Trigonal K3SbSe3 from first principles

K3SbSe3 was derived from Cs3SbTe3 (R3m) by replacing Cs by K, then replacing Te by Se.

We optimised the atoms and lattice with plane-wave r2SCAN in our DFT code, keeping the symmetry. We then ran the hybrid HSE06 (VASP) on the result. For comparison we relaxed it with PBEsol (our DFT code) and the machine-learned potential SevenNet-0.

Computing times, on virtual CPUs of a shared AMD EPYC server
Method | k-points | One run
r2SCAN (our DFT code) | 5×5×5 | 63 s on 1 CPU
PBEsol (our DFT code) | 5×5×5 | 28 s on 1 CPU
HLE17 (VASP) | 5×5×5 | not given
MS2 (VASP) | 5×5×5 | not given
HISS (our DFT code) | 3×3×3 | 69 s on 1 CPU
HSE06 (VASP) | 3×3×3 | not given
SevenNet-0 | n/a | under 1 s on 1 CPU
One run is the wall time to compute the 7-atom cell from scratch, at fixed geometry with those k-points, plus any analysis of its bands, orbitals and charges, which differs between methods.

A machine-learned potential finds that this structure, once disturbed, distorts and gains at least 8 meV per atom. Spin-orbit coupling is left out of the properties listed below, though the crystal holds Sb.

The crystal is trigonal, R3m (No. 160, hexagonal axes), with a = 11.080 Å, c = 6.669 Å. Its sites are Sb 3a (0, 0, 0.345); Se 9b (0.2121, 0.4242, 0.172); K 9b (0.2983, 0.1492, 0.001).

Property | Method and value
Band gap (eV) | r2SCAN gives 2.30, HSE06 gives 2.82, PBEsol gives 1.77
Formation energy (eV/atom) | r2SCAN gives −1.079, PBEsol gives −0.884, SevenNet-0 gives −0.933
Volume per atom (Å³) | r2SCAN gives 33.76, PBEsol gives 32.29, SevenNet-0 gives 35.32
Mean static permittivity | r2SCAN gives 8.2, PBEsol gives 9.0
Bulk modulus (GPa) | PBEsol gives 15
Harmonic-mean hole mass (m_e) | r2SCAN gives 1.10, PBEsol gives 1.02
Long-wavelength refractive index | r2SCAN gives 2.04, PBEsol gives 2.20
Shear modulus (GPa) | PBEsol gives 7
Debye temperature from elasticity (K) | PBEsol gives 146
Highest TO phonon at Γ (cm⁻¹) | r2SCAN gives 220, PBEsol gives 214, SevenNet-0 gives 187

In r2SCAN the valence edge is mainly Se p. HLE17 in the program VASP disagrees on the harmonic-mean hole mass, giving 1.39 m_e.

At 0 K, r2SCAN finds no imaginary vibration at the zone centre, though SevenNet-0 finds almost no stiffness against one strain.